Relaxed structures: Bi2O2Se

In Bi2O2Se, one Bi atom in 10 was replaced by Ti or Sn. All runs used one cell of 25 atoms, in which the atoms and the lattice relaxed.

Sn substituting for Bi in Bi2O2Se (I4/mmm), 1 in 10, spin-polarized, relaxed in PBE (VASP):
{"group": "I4", "cell": {"a": 8.754, "c": 12.37}, "sites": [["Bi", "2a", 0, 0, 0.241], ["Bi", "8c", 0.0984, 0.2996, 0.7478], ["Bi", "8c", 0.1016, 0.2982, 0.4529], ["O", "4b", 0, 0.5, 0.3506], ["O", "8c", 0.098, 0.8041, 0.8521], ["O", "8c", 0.1004, 0.8003, 0.3493], ["Se", "2a", 0, 0, 0.5986], ["Se", "8c", 0.1017, 0.3016, 0.1012], ["Sn", "2a", 0, 0, 0.9465]]}
